Tetragonal Na2BiOF5 from first principles

Na2BiOF5 was built from Cs2SbOF5 (I4mm) by replacing Sb by Bi, then replacing Cs by Na.

How was it computed?
Structure relaxed by HSE06 in our DFT code. Also run on that structure: TASK (VASP). Relaxed separately: r2SCAN (our DFT code) and the machine-learned potential SevenNet-0.

Computing times, on virtual CPUs of a shared Intel Xeon server
Method | k-points | One run
HSE06 (our DFT code) | 4×4×4 | 1.9 min on 1 CPU
r2SCAN (our DFT code) | 6×6×6 | 82 s on 1 CPU
r2SCAN (our DFT code, second run) | 6×6×6 | 39 s on 1 CPU
TASK (VASP) | 6×6×6 | not given
PBE0 (our DFT code) | 3×3×3 | 60 s on 1 CPU
SevenNet-0 | n/a | under 1 s on 1 CPU
One run is the wall time to compute the 9-atom cell from scratch, at fixed geometry with those k-points, plus any analysis of its bands, orbitals and charges, which differs between methods. Semilocal runs correct the energies, forces and stresses of HSE06 (our DFT code) and PBE0 (our DFT code) for a coarse k-mesh, and a single run's time leaves them out.

A machine-learned potential finds that this structure, once disturbed, distorts and gains at least 80 meV per atom. Spin-orbit coupling is left out of the properties listed below, though the crystal holds Bi. TASK is a meta-GGA for band gaps, whose exchange depends strongly on the kinetic energy density, with LDA correlation.

Where are the atoms?
The crystal is tetragonal (I4mm). Its primitive cell in extended XYZ format, in Å:
9
Lattice="-2.8773 2.8773 4.907 2.8773 -2.8773 4.907 2.8773 2.8773 -4.907" pbc="T T T"
O 0 0 0.539
F 0 0 4.517
F 1.419 1.419 2.897
F -1.419 1.419 2.897
F 1.459 1.459 -2.01
F 1.419 -1.419 2.897
Bi 0 0 2.46
Na 2.877 0 4.192
Na 0 2.877 4.192

Na has 4 F at 2.41 Å; Bi has 5 F at 2.05 to 2.06 and 1 O at 1.92 Å.

What is known of its stability?
At 0 K, HSE06 finds it unstable, with imaginary vibration at the zone centre (down to 96i cm⁻¹).

What does the calculation predict?
Property | HSE06 | r2SCAN | SevenNet-0 | TASK
Band gap (eV) | 3.80 | 2.40 | n/a | 3.09
Formation energy (eV/atom) | −2.026 | −2.152 | −1.967 | n/a
Volume per atom (Å³) | 18.06 | 16.69 | 18.21 | n/a
Harmonic-mean electron mass (m_e) | n/a | 0.830 | n/a | 1.460
Highest TO phonon at Γ (cm⁻¹) | 695 | 675 | 621 | n/a

In HSE06 the gap is direct. Local-orbital LDA in the program CP2K disagrees on the volume per atom, giving 15.25 Å³.